Computed properties of TaNbCr4Mo2 (P-4m2)

TaNbCr4Mo2 was derived from TaNbW4Mo2 (P-4m2) by replacing W by Cr.

We optimised the atoms and lattice with plane-wave r2SCAN in VASP, keeping the symmetry. For comparison we relaxed it with PBEsol (Quantum ESPRESSO) and the machine-learned potential PET-OMat-S.

Computing times, on virtual CPUs of a shared AMD EPYC server
Method | k-points | One run
r2SCAN (VASP) | 9×9×6 | not given
r2SCAN (GPAW) | 9×9×6 | 7.5 min on 8 CPUs
PBEsol (Quantum ESPRESSO) | 9×9×6 | not given
OFR2 (VASP) | 9×9×6 | not given
PET-OMat-S | n/a | under 1 s on 1 CPU
One run is the wall time to compute the 8-atom cell from scratch, at fixed geometry with those k-points, plus any analysis of its bands, orbitals and charges, which differs between methods.

The properties listed below are for a state with no moment on Cr. The density of states is a broadened average over interpolated bands, and can be 20% or more from the value at the Fermi level itself.

The crystal is tetragonal (P-4m2). Its primitive cell in fractional coordinates:
a, b, c = 4.297, 4.297, 6.087 Å; α, β, γ = 90°, 90°, 90°
Nb 0.5 0.5 0.5
Mo 0 0.5 0.7485
Mo 0.5 0 0.2515
Ta 0 0 0
Cr 0.5 0.5 0
Cr 0 0 0.5
Cr 0 0.5 0.2505
Cr 0.5 0 0.7495

At 0 K, PET-OMat-S finds no imaginary vibration in a supercell of 64 atoms. In r2SCAN it is unstable against its elements.

Property | Method and value
Formation energy (eV/atom) | r2SCAN gives 0.232, PBEsol gives 0.067, PET-OMat-S gives 0.079
Volume per atom (Å³) | r2SCAN gives 14.05, PBEsol gives 13.79, PET-OMat-S gives 14.32
Bulk modulus (GPa) | PET-OMat-S gives 220
Density of states at E_F (states/eV per atom) | r2SCAN gives 0.54, PBEsol gives 0.54

It has no band gap in r2SCAN, and the states at the Fermi level are mainly Cr d.